Relaxed structures: W2MoS5Se

Sheets with different numbers of layers were taken from layered W2MoS5Se, stacked as in the bulk. Each sheet stands free in vacuum, and its atoms and in-plane lattice relaxed.

W2MoS5Se (Cm), relaxed in PBE+D3(BJ) (GPAW):
{"group": "Cm", "cell": {"a": 12.3, "b": 3.175, "c": 9.54, "beta": 121.22}, "sites": [["Mo", "2a", 0.1678, 0.5, 0.335], ["S", "2a", 0.0572, 0.5, 0.859], ["S", "2a", 0.1616, 0.5, 0.5834], ["S", "2a", 0.3287, 0, 0.917], ["S", "2a", 0.3927, 0.5, 0.5301], ["S", "2a", 0.4989, 0.5, 0.2502], ["Se", "2a", 0.2375, 0, 0.1913], ["W", "2a", 0.3317, 0, 0.6666], ["W", "2a", 0.4987, 0.5, 0.9987]]}

A sheet of W2MoS5Se (Cm), 1 layer, relaxed in PBE+D3(BJ) (GPAW):
9
Lattice="8.4012 0.0002 0 -0.6004 3.1187 0 0 0 16.3111" pbc="T T F"
Se 0.616 1.736 6.491
S 3.64 0.701 6.679
S 5.998 2.772 6.67
Mo 1.828 0.352 8.222
W 7.207 1.387 8.229
W 4.217 2.429 8.253
S 3.611 0.695 9.816
S 0.615 1.735 9.768
S 6.026 2.777 9.812

A sheet of W2MoS5Se (Cm), 2 layers, relaxed in PBE+D3(BJ) (GPAW):
18
Lattice="8.3993 0.0001 0 -0.6002 3.1181 0 0 0 22.3998" pbc="T T F"
Se 0.612 1.735 6.477
S 3.639 0.701 6.663
S 5.996 2.771 6.661
Mo 1.829 0.352 8.206
W 7.204 1.387 8.221
W 4.213 2.428 8.239
S 0.621 1.736 9.747
S 3.608 0.695 9.801
S 6.017 2.775 9.798
Se 0.038 0.007 12.603
S 5.416 1.043 12.771
S 2.454 2.089 12.78
Mo 0.647 1.741 14.329
W 6.023 2.776 14.331
W 3.634 0.7 14.351
S 0.032 0.006 15.873
S 5.441 1.048 15.912
S 2.432 2.085 15.916
